Relaxed structures: Ti

In pure Ti, every Ti atom was replaced by Zr, Nb or Ta. Each began in the structure of Ti, and the atoms and the lattice relaxed within its symmetry.

Zr (P6/mmm), relaxed in PBE:
{"group": "P6/mmm", "cell": {"a": 5.042, "c": 3.149}, "sites": [["Zr", "1a", 0, 0, 0], ["Zr", "2d", "1/3", "2/3", 0.5]]}

Nb (P6/mmm), unstable to distortion according to a learned potential, relaxed in PBE:
{"group": "P6/mmm", "cell": {"a": 4.888, "c": 2.681}, "sites": [["Nb", "1a", 0, 0, 0], ["Nb", "2d", "1/3", "2/3", 0.5]]}

Ta (P6/mmm), unstable to distortion according to a learned potential, relaxed in PBE:
{"group": "P6/mmm", "cell": {"a": 4.863, "c": 2.73}, "sites": [["Ta", "1a", 0, 0, 0], ["Ta", "2d", "1/3", "2/3", 0.5]]}
